Relaxed structures: Al2AsBi

Films of Al2AsBi with (11-20) faces were cut to different thicknesses. Each has the bulk's composition, and bare surfaces. Indices refer to the conventional cell of the ordered crystal (P3m1). The in-plane lattice was held at the bulk's, and all atoms relaxed.

The (11-20) surface of Al2AsBi (P3m1), 6.4 Å film, relaxed in PBE:
12
Lattice="7.0737 0 0 0 7.4146 0 0 0 17.2815" pbc="T T F"
Bi 4.46 1.455 6.079
As 0.934 6.115 6.45
Al 3.285 6.571 6.949
Al 6.976 0.84 7.047
Al 3.509 2.175 8.641
As 0.981 2.486 8.641
Bi 4.57 4.807 8.641
Al 0.346 5.057 8.641
Al 6.976 0.84 10.234
Al 3.285 6.571 10.332
As 0.934 6.115 10.831
Bi 4.46 1.455 11.203

The (11-20) surface of Al2AsBi (P3m1), 8.6 Å film, relaxed in PBE:
16
Lattice="7.0737 0 0 0 7.4146 0 0 0 19.4223" pbc="T T F"
Bi 4.458 1.373 5.915
As 0.928 6.174 6.624
Al 3.272 6.656 7.116
Al 6.871 0.861 7.165
Al 3.479 2.284 8.367
As 0.972 2.499 8.615
Bi 4.527 4.833 8.74
Al 0.28 4.98 8.691
Bi 4.527 1.125 10.682
Al 0.28 1.272 10.731
As 0.972 6.206 10.807
Al 3.479 5.991 11.055
Al 3.272 2.949 12.306
Al 6.871 4.568 12.257
As 0.928 2.466 12.798
Bi 4.458 5.081 13.507

The (11-20) surface of Al2AsBi (P3m1), 10.7 Å film, relaxed in PBE:
20
Lattice="7.0737 0 0 0 7.4146 0 0 0 21.5631" pbc="T T F"
Bi 4.45 1.444 5.991
As 0.888 6.175 6.61
Al 3.241 6.664 7.01
Al 6.855 0.852 7.222
Al 3.453 2.302 8.457
Bi 4.527 4.839 8.547
As 0.948 2.493 8.707
Al 0.251 4.982 8.687
Al 0.249 1.215 10.782
Bi 4.507 1.198 10.782
Al 3.478 6.065 10.782
As 0.966 6.166 10.782
As 0.948 2.493 12.856
Al 0.251 4.982 12.876
Bi 4.527 4.839 13.016
Al 3.453 2.302 13.106
Al 6.855 0.852 14.341
Al 3.241 6.664 14.553
As 0.888 6.175 14.953
Bi 4.45 1.444 15.572

The (11-20) surface of Al2AsBi (P3m1), 12.8 Å film, relaxed in PBE:
24
Lattice="7.0737 0 0 0 7.4146 0 0 0 23.7038" pbc="T T F"
Bi 4.443 1.42 5.904
As 0.886 6.204 6.701
Al 3.248 6.69 7.059
Al 6.815 0.884 7.237
Al 3.427 2.321 8.339
Bi 4.509 4.84 8.608
As 0.938 2.502 8.719
Al 0.236 4.978 8.753
Bi 4.505 1.188 10.624
Al 0.227 1.211 10.791
Al 3.458 6.082 10.833
As 0.95 6.167 10.859
As 0.95 2.46 12.845
Al 3.458 2.375 12.871
Al 0.227 4.918 12.913
Bi 4.505 4.895 13.08
Al 0.236 1.27 14.951
As 0.938 6.209 14.985
Bi 4.509 1.132 15.096
Al 3.427 6.029 15.365
Al 6.815 4.591 16.467
Al 3.248 2.983 16.645
As 0.886 2.496 17.003
Bi 4.443 5.127 17.8
